Computed properties of KU2S6 (Immm)

KU2S6 was derived from KU2Se6 (Immm) by replacing Se by S.

PBEsol: plane-wave DFT (our DFT code), gave the structure
MACE-MPA-0: machine-learned potential, relaxed for itself

Computing times, on virtual CPUs of a shared AMD EPYC server
Method | k-points | One run
PBEsol (our DFT code) | 8×8×8 | 1.8 min on 2 CPUs
MS-B86bl (VASP) | 8×8×8 | not given
r2SCAN (VASP) | 8×8×8 | not given
HISS (our DFT code) | 5×5×5 | 4.1 min on 8 CPUs
HSE06 (our DFT code) | 5×5×5 | 16 min on 8 CPUs
MACE-MPA-0 | n/a | under 1 s on 1 CPU
One run is the wall time to compute the 9-atom cell from scratch, at fixed geometry with those k-points, plus any analysis of its bands, orbitals and charges, which differs between methods.

A machine-learned potential finds that this structure, once disturbed, distorts and gains at least 15 meV per atom. The formation energy's elemental references include the S8 molecule. In compounds of U, Np and Pu the orbital moment opposes the spin and is usually the larger, so a spin moment doesn't compare with a measured moment. Several 5f metals to which DFT gives moments, such as δ-Pu and UAl2, really have no magnetic order. Spin-orbit coupling is strong in a 5f shell, and a method leaves it out unless its name or settings say otherwise. PBEsol: Without a Hubbard U, the 5f levels lie too near the Fermi level, and PBEsol's volumes for magnetic 5f compounds are typically 4 to 5% below the measured ones. Bulk KU2S6 was computed with parallel spins. At its relaxed geometry under PBEsol, the lower of two antiparallel starts ends within 15 meV per magnetic atom, so the true order is left open. A review of the runs doubts the volume per atom, formation energy and spin moment per atom from r2SCAN (VASP), as this method may have relaxed the cell to another structure than the given one. A review of the runs doubts the spin moment per atom from PBEsol (our DFT code), MS-B86bl (VASP), HISS (our DFT code), HSE06 (our DFT code) and HSE06 (VASP), as the k-mesh, or the interpolation on it, may be too coarse.

Property | PBEsol | MACE-MPA-0
Formation energy (eV/atom) | −1.229 | −1.194
Spin moment per atom (μB) | 0.39 | n/a
Volume per atom (Å³) | 22.22 | 23.61
Bulk modulus (GPa) | n/a | 41

It has no band gap in PBEsol, and the states at the Fermi level are mainly U f. r2SCAN in the program VASP disagrees on the spin moment per atom, giving 0.56 μB. r2SCAN in our DFT code has no result, as its electronic state failed the program's own checks.

At 0 K, MACE-MPA-0 finds it unstable, with imaginary vibration in a supercell of 72 atoms (down to 127i cm⁻¹).

The crystal is orthorhombic (Immm). Its primitive cell in extended XYZ format, in Å:
9
Lattice="-3.7997 0 0 0 5.1127 0 1.8999 -2.5563 -10.2959" pbc="T T T"
K 0 0 0
S 0 0 -4.647
S 0 1.318 -8.016
S -1.9 1.238 -2.28
S -1.9 2.556 -5.649
S 0 -1.318 -8.016
S -1.9 3.874 -2.28
U 0 2.556 -3.726
U -1.9 0 -6.57